Relaxed structures: W2GeSi3

Biaxial strain was applied to W2GeSi3 in the (001) plane. Positive strain is tensile. Indices refer to the conventional cell of the ordered crystal (Amm2). On the tetragonal axes of the simpler crystal in which Si and Ge aren't told apart, (001) is of the type {001}. The atoms and the rest of the lattice relaxed, so that the only stress is the imposed one.

W2GeSi3 (Amm2), -0.8% biaxial strain in the (001) plane, relaxed in PBEsol (VASP):
{"group": "Amm2", "cell": {"a": 4.531, "b": 4.534, "c": 7.937}, "sites": [["Ge", "2a", 0, 0, 0.6669], ["Si", "2a", 0, 0, 0.3347], ["Si", "2b", 0.5, 0, 0.1646], ["Si", "2b", 0.5, 0, 0.8371], ["W", "2a", 0, 0, 0.0009], ["W", "2b", 0.5, 0, 0.4958]]}

W2GeSi3 (Amm2), +0.8% biaxial strain in the (001) plane, relaxed in PBEsol (VASP):
{"group": "Amm2", "cell": {"a": 4.604, "b": 4.607, "c": 7.886}, "sites": [["Ge", "2a", 0, 0, 0.6664], ["Si", "2a", 0, 0, 0.3348], ["Si", "2b", 0.5, 0, 0.1643], ["Si", "2b", 0.5, 0, 0.8374], ["W", "2a", 0, 0, 0.0008], ["W", "2b", 0.5, 0, 0.4964]]}

W2GeSi3 (Amm2), +1.6% biaxial strain in the (001) plane, relaxed in PBEsol (VASP):
{"group": "Amm2", "cell": {"a": 4.64, "b": 4.644, "c": 7.864}, "sites": [["Ge", "2a", 0, 0, 0.6661], ["Si", "2a", 0, 0, 0.3349], ["Si", "2b", 0.5, 0, 0.1642], ["Si", "2b", 0.5, 0, 0.8375], ["W", "2a", 0, 0, 0.0007], ["W", "2b", 0.5, 0, 0.4966]]}

W2GeSi3 (Amm2), +1.6% biaxial strain in the (001) plane, other dimensions held, relaxed in PBEsol (VASP):
{"group": "Amm2", "cell": {"a": 4.64, "b": 4.644, "c": 7.91}, "sites": [["Ge", "2a", 0, 0, 0.6661], ["Si", "2a", 0, 0, 0.3351], ["Si", "2b", 0.5, 0, 0.164], ["Si", "2b", 0.5, 0, 0.8377], ["W", "2a", 0, 0, 0.0008], ["W", "2b", 0.5, 0, 0.4963]]}
